Crystal record: Ba2NiSn2O7 (P1)

The starting structure is that of Sr2CoGe2O7 (P-421m), with Co replaced by Ni, Sr replaced by Ba, and Ge replaced by Sn.

VASP relaxed the atoms and the lattice in PBE+U, with PBE PAW potentials (O, Ni_pv, Sn_d, Ba_sv_GW), a 520 eV cutoff, Gaussian smearing of 0.05 eV, U = 6.2 eV on Ni d and 3×3×4 k-points along the computed cell's own vectors. r2SCAN was run once at that geometry, with no U, from the same starting spins. The spins are collinear and spin–orbit coupling is left out, so no moment has an orbital part. An atom's moment is the part within a sphere round it, so the atoms' moments needn't add up to the cell's. In a test, such moments on V to Ni lay typically 0.2 to 0.4 μB from measured ordered moments. In a test, a search of spin orders like the one below ended with antiparallel spins for three in four known antiferromagnets, and with parallel ones for seven in eight ferromagnets.

Computing times, on virtual CPUs of a shared Intel Xeon server
Method | k-points | Work | Runs | Total CPU time
PBE+U (VASP) | 3×3×4 | 1 cell of 24 atoms, relaxed | 13 | 16 h
r2SCAN (VASP) | 3×3×4 | 1 cell of 24 atoms, fixed geometry | 1 | 2.2 h
A total includes any relaxation, mostly from another method's geometry, and further runs for band edges, spin states, other properties or references, whose cells and meshes can differ.

The relaxed crystal lies within 0.1 Å of the higher symmetry P21212. In a test of crystals so near a higher symmetry, about one in twenty had stopped over 1 meV per atom short of its minimum. The PBE+U formation energy is against the pure elements, each relaxed by the same method but with no U on Ni. It includes the fitted corrections of Wang et al. (2021) that the Materials Project uses: −0.687 eV for each O and −2.541 eV for each Ni. In a test on known compounds, such values lay typically 0.05 eV per atom from measured enthalpies, and over 0.18 in one case of ten. It doesn't show whether the crystal is stable against other compounds.

The crystal is triclinic, P1 (No. 1), with a = 5.870 Å, b = 8.656 Å, c = 8.813 Å, α = 90.0°, β = 90.1°, γ = 90.0°. These and the sites are of the conventional cell, and the computed one has 24 atoms.

Element | Site | Position | Spin moment in PBE+U (μB) | Spin moment in r2SCAN (μB)
O | 1a | 0.3252, 0.5022, 0.0030 | 0.00 | 0.00
O | 1a | 0.6761, 0.9996, 0.4998 | 0.00 | 0.00
O | 1a | 0.1943, 0.1403, 0.6321 | 0.00 | 0.00
O | 1a | 0.8078, 0.6404, 0.8689 | 0.00 | 0.00
O | 1a | 0.1927, 0.8590, 0.3684 | 0.00 | 0.00
O | 1a | 0.8078, 0.3590, 0.1326 | 0.00 | 0.00
O | 1a | 0.3010, 0.5903, 0.6732 | 0.03 | 0.05
O | 1a | 0.7010, 0.0919, 0.8286 | 0.03 | 0.05
O | 1a | 0.3029, 0.4055, 0.3308 | 0.03 | 0.05
O | 1a | 0.6977, 0.9073, 0.1710 | 0.03 | 0.05
O | 1a | 0.6765, 0.6527, 0.4059 | 0.03 | 0.06
O | 1a | 0.3223, 0.1545, 0.0923 | 0.03 | 0.06
O | 1a | 0.6795, 0.3462, 0.5943 | 0.03 | 0.06
O | 1a | 0.3240, 0.8476, 0.9046 | 0.03 | 0.06
Ni | 1a | 0.5306, 0.0009, 0.9995 | 1.80 | 1.68
Ni | 1a | 0.4706, 0.4996, 0.5016 | 1.80 | 1.68
Sn | 1a | 0.5263, 0.1496, 0.6450 | 0.00 | 0.00
Sn | 1a | 0.4758, 0.6501, 0.8562 | 0.00 | 0.00
Sn | 1a | 0.5247, 0.8497, 0.3549 | 0.00 | 0.00
Sn | 1a | 0.4758, 0.3503, 0.1462 | 0.00 | 0.00
Ba | 1a | 0.9851, 0.6538, 0.1753 | 0.00 | 0.00
Ba | 1a | 0.0148, 0.1539, 0.3258 | 0.00 | 0.00
Ba | 1a | 0.9882, 0.3455, 0.8261 | 0.00 | 0.00
Ba | 1a | 0.0144, 0.8457, 0.6752 | 0.00 | 0.00

Property | Method and value
Net spin moment of the 24-atom cell | PBE+U gives 4.00 μB, r2SCAN gives 4.00 μB
Formation energy | PBE+U gives −2.249 eV/atom
Volume | PBE+U gives 18.66 Å³ per atom

In PBE+U the state given has parallel spins, and a gap at the computed k-points. Its spins started with sizes of 3 μB on Ni. The crystal was first relaxed from a start with parallel spins, and one other pattern of signs was then tried at that geometry. The first state was taken further. The other had antiparallel spins that cancel, and lay 84 meV per atom of Ni above it. An order that wasn't tried may lie lower. While the symmetry was kept, the lowest of these states had partly filled d levels and no gap. So it was relaxed again with no symmetry, which lets the d orbitals fill otherwise. That lowered it by 97 meV per atom, and gave the structure and values here. The orders weren't compared again. Any distortions of under 0.02 Å were then averaged out. The crystal started in the space group P-421m and ended in P1. That change may belong to this one state at 0 K, and need not be seen in a sample.